Computed properties of Y2ScFe9 (R-3m)

The starting structure is a calculated one from the Alexandria database (agm005925122).

Method
The geometry is from r2SCAN (VASP, 500 eV cutoff) under symmetry constraints. Single-point runs followed with v2-sregTM (VASP). Values from PBEsol (VASP) and the machine-learned potential SevenNet-0 follow a separate relaxation.

Computing times, on virtual CPUs of a shared AMD EPYC server
Method | k-points | One run
r2SCAN (VASP) | 7×7×7 | not given
r2SCAN (GPAW) | 7×7×7 | 34 min on 8 CPUs
PBEsol (VASP) | 7×7×7 | not given
v2-sregTM (VASP) | 7×7×7 | not given
SevenNet-0 | n/a | under 1 s on 1 CPU
PBEsol+DMFT (w2dynamics) | 8×8×8 | not given
One run is the wall time to compute the 12-atom cell from scratch, at fixed geometry with those k-points, plus any analysis of its bands, orbitals and charges, which differs between methods. DMFT's k-points and times are for primitive cells, which can have fewer atoms, and one run covers its bands and all the iterations of its loop.

r2SCAN tends to overstate a metal's moments. v2-sregTM is a simplified and regularised form of Tao and Mo's meta-GGA. The density of states is a broadened average over interpolated bands, and can be 20% or more from the value at the Fermi level itself. The spins were started parallel, and another order may lie lower.

Structure
The crystal is trigonal (R-3m). Its primitive cell in extended XYZ format, in Å:
12
Lattice="-5.1224 0 0 2.5612 -4.4362 0 2.5612 1.4787 8.0864" pbc="T T T"
Sc 0 0 0
Fe 2.561 -1.479 4.043
Fe 0 0 8.07
Fe 0 -2.957 0.016
Fe 1.288 -0.744 6.155
Fe -1.288 -2.214 1.931
Fe 2.561 -2.948 6.155
Fe -2.561 -0.009 1.931
Fe -1.288 -0.744 6.155
Fe 1.288 -2.214 1.931
Y 0 0 3.425
Y 0 -2.957 4.662

Properties
Property | Method and value
Formation energy (eV/atom) | r2SCAN gives 0.002, PBEsol gives −0.076, SevenNet-0 gives −0.160
Spin moment per atom (μB) | r2SCAN gives 1.63, PBEsol gives 1.15, v2-sregTM gives 1.55
Volume per atom (Å³) | r2SCAN gives 15.31, PBEsol gives 13.77, SevenNet-0 gives 14.77
Bulk modulus (GPa) | SevenNet-0 gives 95
Density of states within 0.4 eV of E_F (states/eV per atom) | r2SCAN gives 0.83, PBEsol gives 1.07, v2-sregTM gives 1.00

It has no band gap in r2SCAN, and the states at the Fermi level are mainly Fe d. Dynamical mean-field theory (PBEsol+DMFT in w2dynamics; U = 6.6 eV and J = 0.82 eV on Fe d) describes the paramagnet at 600 K. Such results depend on U and J. The paramagnet is a metal whose quasiparticles are damped, so its mass enhancement is rough. It has a mass enhancement of 3.3 and unscreened d moments of up to 1.6 μB.

Stability
At 0 K, SevenNet-0 finds no imaginary vibration in a supercell of 48 atoms.